Relaxed structures: Ba2ZrTiO6

A uniaxial stress strained Ba2ZrTiO6 along [110]. Positive strain is tensile. The atoms and the rest of the lattice relaxed, so that the only stress is the imposed one.

Ba2ZrTiO6 (P4/mmm), -2% uniaxial strain along [110], relaxed in LDA (VASP):
{"group": "Cmmm", "cell": {"a": 5.633, "b": 5.785, "c": 8.091}, "sites": [["Ba", "4k", 0, 0, 0.2394], ["O", "4e", 0.25, 0.25, 0], ["O", "4f", 0.25, 0.25, 0.5], ["O", "4l", 0, 0.5, 0.2382], ["Ti", "2b", 0, 0.5, 0], ["Zr", "2c", 0, 0.5, 0.5]]}

Ba2ZrTiO6 (P4/mmm), -1% uniaxial strain along [110], relaxed in LDA (VASP):
{"group": "Cmmm", "cell": {"a": 5.69, "b": 5.766, "c": 8.075}, "sites": [["Ba", "4k", 0, 0, 0.2393], ["O", "4e", 0.25, 0.25, 0], ["O", "4f", 0.25, 0.25, 0.5], ["O", "4l", 0, 0.5, 0.2382], ["Ti", "2b", 0, 0.5, 0], ["Zr", "2c", 0, 0.5, 0.5]]}

Ba2ZrTiO6 (P4/mmm), +1% uniaxial strain along [110], relaxed in LDA (VASP):
{"group": "Cmmm", "cell": {"a": 5.73, "b": 5.805, "c": 8.044}, "sites": [["Ba", "4k", 0, 0, 0.2607], ["O", "4e", 0.25, 0.25, 0], ["O", "4f", 0.25, 0.25, 0.5], ["O", "4l", 0, 0.5, 0.2618], ["Ti", "2c", 0, 0.5, 0.5], ["Zr", "2b", 0, 0.5, 0]]}

Ba2ZrTiO6 (P4/mmm), +2% uniaxial strain along [110], relaxed in LDA (VASP):
{"group": "Cmmm", "cell": {"a": 5.714, "b": 5.863, "c": 8.029}, "sites": [["Ba", "4k", 0, 0, 0.2608], ["O", "4e", 0.25, 0.25, 0], ["O", "4f", 0.25, 0.25, 0.5], ["O", "4l", 0, 0.5, 0.2618], ["Ti", "2c", 0, 0.5, 0.5], ["Zr", "2b", 0, 0.5, 0]]}

Ba2ZrTiO6 (P4/mmm), +2% uniaxial strain along [110], relaxed in WC (SIESTA):
{"group": "Cmmm", "cell": {"a": 5.773, "b": 5.919, "c": 8.107}, "sites": [["Ba", "4k", 0, 0, 0.2604], ["O", "4e", 0.25, 0.25, 0], ["O", "4f", 0.25, 0.25, 0.5], ["O", "4l", 0, 0.5, 0.2616], ["Ti", "2c", 0, 0.5, 0.5], ["Zr", "2b", 0, 0.5, 0]]}

Ba2ZrTiO6 (P4/mmm), +2% uniaxial strain along [110], other dimensions held, relaxed in LDA (VASP):
{"group": "Cmmm", "cell": {"a": 5.748, "b": 5.863, "c": 8.059}, "sites": [["Ba", "4k", 0, 0, 0.261], ["O", "4e", 0.25, 0.25, 0], ["O", "4f", 0.25, 0.25, 0.5], ["O", "4l", 0, 0.5, 0.2619], ["Ti", "2c", 0, 0.5, 0.5], ["Zr", "2b", 0, 0.5, 0]]}
